Computed properties of Ti2Ta2NbNi5 (P4/mmm)

Ti2Ta2NbNi5 was derived from Ti2Ta2NbRu5 (P4/mmm; itself made from TiRu by substitution) by replacing Ru by Ni.

Method
PBEsol: plane-wave DFT (VASP), gave the structure
SevenNet-0: machine-learned potential, relaxed for itself

Computing times, on virtual CPUs of a shared server
Method | k-points | One run
PBEsol (VASP) | 11×11×2 | 2.3 min on 2 CPUs
SevenNet-0 | n/a | under 1 s on 1 CPU
One run is the wall time to compute the 10-atom cell from scratch, at fixed geometry with those k-points, plus any analysis of its bands, orbitals and charges, which differs between methods.

The cell's proportions changed by 25% as it relaxed. The density of states is a broadened average over interpolated bands, and can be 20% or more from the value at the Fermi level itself. The properties listed below are for a state with no moment on Ni.

Structure
The crystal is tetragonal (P4/mmm). Its primitive cell in POSCAR format:
Ti2Ta2NbNi5
1.0
2.7353 0 0
0 2.7353 0
0 0 17.9752
Ti Nb Ni Ta
2 1 5 2
Direct
0 0 0.904
0 0 0.096
0 0 0.5
0.5 0.5 0.81
0.5 0.5 0.6039
0.5 0.5 0.3961
0.5 0.5 0.19
0.5 0.5 0
0 0 0.7062
0 0 0.2938

Stability
At 0 K, SevenNet-0 finds it unstable against strain.

Properties
Property | PBEsol | SevenNet-0
Formation energy (eV/atom) | −0.243 | −0.220
Volume per atom (Å³) | 13.45 | 13.98
Density of states at E_F (states/eV per atom) | 1.03 | n/a

It has no band gap in PBEsol, and the states at the Fermi level are mainly Ni d and Ti d.